MgTiB4 (Pmmm)

This crystal was derived from MgScB4 (Pmmm; itself made from MgB2 by substitution) by replacing Sc by Ti.

PBEsol: plane-wave DFT (VASP), gave the structure
SevenNet-0: machine-learned potential, relaxed for itself

Computing times, on virtual CPUs of a shared server
Method | k-points | One run
PBEsol (VASP) | 12×11×7 | 88 s on 1 CPU
SevenNet-0 | n/a | under 1 s on 1 CPU
One run is the wall time to compute the 6-atom cell from scratch, at fixed geometry with those k-points, plus any analysis of its bands, orbitals and charges, which differs between methods.

The density of states is a broadened average over interpolated bands, and can be 20% or more from the value at the Fermi level itself.

Method | Formation energy (eV/atom) | Volume per atom (Å³) | Bulk modulus (GPa) | Density of states at E_F (states/eV per atom)
PBEsol | −0.566 | 8.83 | n/a | 0.31
SevenNet-0 | −0.620 | 8.90 | 202 | n/a

It has no band gap in PBEsol, and the states at the Fermi level are mainly Ti d.

At 0 K, SevenNet-0 finds no imaginary vibration in a supercell of 48 atoms.

data_MgTiB4
_symmetry_space_group_name_H-M 'Pmmm'
_symmetry_Int_Tables_number 47
_cell_length_a 3.047
_cell_length_b 3.298
_cell_length_c 5.276
_cell_angle_alpha 90
_cell_angle_beta 90
_cell_angle_gamma 90
loop_
_atom_site_label
_atom_site_fract_x
_atom_site_fract_y
_atom_site_fract_z
B1 0 0.5 0.3361
B2 0.5 0.5 0.1708
Mg1 0 0 0
Ti1 0.5 0 0.5